Crystal record: Na3CrH6 (R-3)

The starting structure is a calculated one, made by putting other elements into a structure from the Materials Project or the Crystallography Open Database and relaxing it with the learned potential PET-OMat.

Method
Structure relaxed by r2SCAN in our DFT code. Also run on that structure: PBEsol+SOC (VASP). Relaxed separately: the hybrid HSE06 (our DFT code) and PBEsol (our DFT code).

Computing times, on virtual CPUs of a shared AMD EPYC server
Method | k-points | One run
r2SCAN (our DFT code) | 7×7×7 | 60 s on 1 CPU
r2SCAN (GPAW) | 7×7×7 | not given
PBEsol (our DFT code) | 7×7×7 | 43 s on 1 CPU
PBEsol+SOC (VASP) | 7×7×7 | not given
revTPSS (VASP) | 7×7×7 | not given
B3PW91 (VASP) | 3×3×3 | not given
HSE06 (our DFT code) | 7×7×7 | 43 s on 6 CPUs
RPA@r2SCAN (VASP) | n/a | not given
PBEsol+DMFT (w2dynamics) | 8×8×8 | not given
One run is the wall time to compute the 10-atom cell from scratch, at fixed geometry with those k-points, plus any analysis of its bands, orbitals and charges, which differs between methods. Semilocal runs correct the energies, forces and stresses of B3PW91 (VASP) for a coarse k-mesh, and a single run's time leaves them out. The RPA's time for a cell covers about twenty starts of its program, on the primitive cell and several k-meshes, which count as one run. DMFT's k-points and times are for primitive cells, which can have fewer atoms, and one run covers its bands and all the iterations of its loop.

Bulk Na3CrH6 was computed with parallel spins. At its relaxed geometry under PBEsol, the lower of two antiparallel starts ends within 15 meV per magnetic atom, so the true order is left open.

Structure
Trigonal, R-3 (No. 148, hexagonal axes), with a = 5.437 Å, c = 13.126 Å
H 18f (0.1151, 0.3807, 0.0913)
Na 3a (0, 0, 0), 6c (0, 0, 0.2545)
Cr 3b (0, 0, 1/2)

Cr has 6 H at 1.72 Å.

Properties
Property | r2SCAN | HSE06 | PBEsol | PBEsol+SOC
Band gap (eV) | 3.10 | 4.70 | 1.92 | 1.95
Formation energy (eV/atom) | −0.258 | −0.234 | −0.146 | n/a
Spin moment per atom (μB) | 0.30 | 0.30 | 0.30 | 0.30
Volume per atom (Å³) | 11.20 | 11.30 | 11.10 | n/a
Harmonic-mean electron mass (m_e) | 0.887 | 0.704 | 0.959 | 0.975
Highest TO phonon at Γ (cm⁻¹) | 1669 | 1662 | 1670 | n/a

In r2SCAN the valence edge is mainly Cr d; the conduction edge is mainly Cr d. AK13 in the program VASP disagrees on the harmonic-mean electron mass, giving 1.277 m_e. LDA in the program GPAW has no result, as it failed a test of convergence. Dynamical mean-field theory (PBEsol+DMFT in w2dynamics; U = 4.5 eV and J = 0.7 eV on Cr d) describes the paramagnet at 600 K. Such results depend on U and J, and a gap is typically 0.6 eV off. The paramagnet is an insulator, whose states are 53% Cr d just below the gap and 84% just above. It has a gap of about 3.2 eV and unscreened d moments of up to 3.3 μB.

Stability
At 0 K, r2SCAN finds no imaginary vibration at the zone centre, though PBEsol finds it unstable against strain. The RPA's numerical error is about 5 meV per atom in a crystal with a clear gap and 15 in one without (40 in a magnetic metal), or at times three times that, so it doesn't resolve smaller differences. Its formation energies count from magnetic elements whose own energies can be 0.1 to 0.2 eV per atom off. In RPA@r2SCAN (VASP), at the r2SCAN geometry, this crystal's formation energy from the elements is −0.219 eV/atom.